HfNb2TiC4 (P4mm)

The starting structure is that of TiC (Fm-3m), with 1/2 of the Ti replaced by Nb and 1/4 of the Ti replaced by Hf in one ordered arrangement.

Method
Structure relaxed by PBEsol in a DFT program. Relaxed separately: the machine-learned potential SevenNet-l3i5 and r2SCAN.

Computing times, on virtual CPUs of a shared Intel Xeon (Granite Rapids) server
Method | k-points | One run
PBEsol | 12×12×4 | 94 s on 1 CPU
r2SCAN | 12×12×4 | 3.1 min on 1 CPU
SevenNet-l3i5 | n/a | under 1 s on 1 CPU
One run is the wall time to compute the 8-atom cell from scratch, at fixed geometry with those k-points, plus any analysis of its bands, orbitals and charges, which differs between methods.

The formation energy's elemental references include diamond-cubic C. The resistivity is only the part that phonons cause in a perfect, ordered crystal, by the Boltzmann equation with harmonic phonons and no thermal expansion. In tests, half of 39 compounds measured 1.2 to 2 times PBEsol's, in part from their defects. A third measured more, carbides often several times as much, and a few somewhat less. Spin-orbit coupling is left out, and can matter with Hf: in tests with Ta, W, Re, Ir and Pt, leaving it out put the resistivity 4 to 36% low. The mean over directions is the inverse of the mean conductivity, and is near a polycrystal's value.

Structure
Tetragonal, P4mm (No. 99), with a = 3.156 Å, c = 8.888 Å
C 1a (0, 0, 0.253), 1b (1/2, 1/2, 0.504), 1a (0, 0, 0.745), 1b (1/2, 1/2, 0.999)
Ti 1b (1/2, 1/2, 0.747)
Nb 1b (1/2, 1/2, 0.251), 1a (0, 0, 0.505)
Hf 1a (0, 0, 0.995)

Properties
Formation energy (eV/atom): PBEsol gives −0.791, SevenNet-l3i5 gives −0.733, r2SCAN gives −0.886
Volume per atom (Å³): PBEsol gives 11.07, SevenNet-l3i5 gives 11.48, r2SCAN gives 11.31
Resistivity from phonons at 300 K (mean over directions), in μΩ cm: PBEsol gives 27.1
Bulk modulus (GPa): PBEsol gives 287, SevenNet-l3i5 gives 265, r2SCAN gives 280

It has no band gap in PBEsol.

Stability
At 0 K, PBEsol finds no imaginary vibration in a supercell of 144 atoms.